Relaxed structures: ScTaO4

In ScTaO4, a fraction x of the Ta atoms was replaced by Nb. Every composition used one cell of 12 atoms with 2 of these sites, and the atoms and the lattice relaxed.

ScTaO4 (P21/c), relaxed in HSE06 (our DFT code):
{"group": "P2_1/c", "cell": {"a": 5.701, "b": 4.771, "c": 5.67, "beta": 112.93}, "sites": [["O", "4e", 0.1685, 0.1817, 0.3642], ["O", "4e", 0.3627, 0.7065, 0.6683], ["Sc", "2a", 0, 0, 0], ["Ta", "2d", 0.5, 0, 0.5]]}

ScTaO4 (P21/c), relaxed in vdW-DF3-opt1 (Quantum ESPRESSO):
{"group": "P2_1/c", "cell": {"a": 5.69, "b": 4.765, "c": 5.666, "beta": 112.97}, "sites": [["O", "4e", 0.1671, 0.1835, 0.3638], ["O", "4e", 0.362, 0.7061, 0.6673], ["Sc", "2a", 0, 0, 0], ["Ta", "2d", 0.5, 0, 0.5]]}

Sc2TaNbO8 (P-1), relaxed in HSE06 (our DFT code):
{"group": "P-1", "cell": {"a": 4.771, "b": 5.671, "c": 5.695, "alpha": 66.97, "beta": 89.98, "gamma": 89.99}, "sites": [["Nb", "1g", 0, 0.5, 0.5], ["O", "2i", 0.1813, 0.6351, 0.1704], ["O", "2i", 0.2063, 0.1685, 0.6373], ["O", "2i", 0.2935, 0.6687, 0.6381], ["O", "2i", 0.318, 0.136, 0.1678], ["Sc", "1a", 0, 0, 0], ["Sc", "1e", 0.5, 0.5, 0], ["Ta", "1f", 0.5, 0, 0.5]]}

Sc2TaNbO8 (P-1), relaxed in PBEsol (our DFT code):
{"group": "P-1", "cell": {"a": 4.77, "b": 5.668, "c": 5.689, "alpha": 66.81, "beta": 89.98, "gamma": 89.98}, "sites": [["Nb", "1g", 0, 0.5, 0.5], ["O", "2i", 0.1832, 0.636, 0.1684], ["O", "2i", 0.2059, 0.167, 0.6381], ["O", "2i", 0.2944, 0.6677, 0.6386], ["O", "2i", 0.3161, 0.1366, 0.1666], ["Sc", "1a", 0, 0, 0], ["Sc", "1e", 0.5, 0.5, 0], ["Ta", "1f", 0.5, 0, 0.5]]}

Sc2TaNbO8 (P-1), relaxed in r2SCAN (our DFT code):
{"group": "P-1", "cell": {"a": 4.779, "b": 5.684, "c": 5.705, "alpha": 66.97, "beta": 89.98, "gamma": 89.98}, "sites": [["Nb", "1g", 0, 0.5, 0.5], ["O", "2i", 0.1825, 0.6356, 0.1689], ["O", "2i", 0.2068, 0.1674, 0.6379], ["O", "2i", 0.2939, 0.6686, 0.6382], ["O", "2i", 0.3167, 0.136, 0.1676], ["Sc", "1a", 0, 0, 0], ["Sc", "1e", 0.5, 0.5, 0], ["Ta", "1f", 0.5, 0, 0.5]]}

Sc2TaNbO8 (P-1), relaxed in vdW-DF3-opt1 (Quantum ESPRESSO):
{"group": "P-1", "cell": {"a": 4.768, "b": 5.673, "c": 5.689, "alpha": 66.91, "beta": 89.99, "gamma": 89.98}, "sites": [["Nb", "1g", 0, 0.5, 0.5], ["O", "2i", 0.1836, 0.6361, 0.1679], ["O", "2i", 0.2063, 0.1667, 0.6386], ["O", "2i", 0.2945, 0.6678, 0.6388], ["O", "2i", 0.3158, 0.1365, 0.1667], ["Sc", "1a", 0, 0, 0], ["Sc", "1e", 0.5, 0.5, 0], ["Ta", "1f", 0.5, 0, 0.5]]}

ScNbO4 (P21/c), relaxed in HSE06 (our DFT code):
{"group": "P2_1/c", "cell": {"a": 5.688, "b": 4.772, "c": 5.672, "beta": 113.13}, "sites": [["Nb", "2d", 0.5, 0, 0.5], ["O", "4e", 0.1695, 0.1814, 0.3649], ["O", "4e", 0.3621, 0.706, 0.669], ["Sc", "2a", 0, 0, 0]]}

ScNbO4 (P21/c), relaxed in PBEsol (our DFT code):
{"group": "P2_1/c", "cell": {"a": 5.686, "b": 4.772, "c": 5.671, "beta": 113.29}, "sites": [["Nb", "2d", 0.5, 0, 0.5], ["O", "4e", 0.1677, 0.1836, 0.3638], ["O", "4e", 0.3613, 0.7053, 0.6675], ["Sc", "2a", 0, 0, 0]]}

ScNbO4 (P21/c), relaxed in vdW-DF3-opt1 (Quantum ESPRESSO):
{"group": "P2_1/c", "cell": {"a": 5.688, "b": 4.771, "c": 5.679, "beta": 113.21}, "sites": [["Nb", "2d", 0.5, 0, 0.5], ["O", "4e", 0.1673, 0.1841, 0.3637], ["O", "4e", 0.3608, 0.7054, 0.6672], ["Sc", "2a", 0, 0, 0]]}
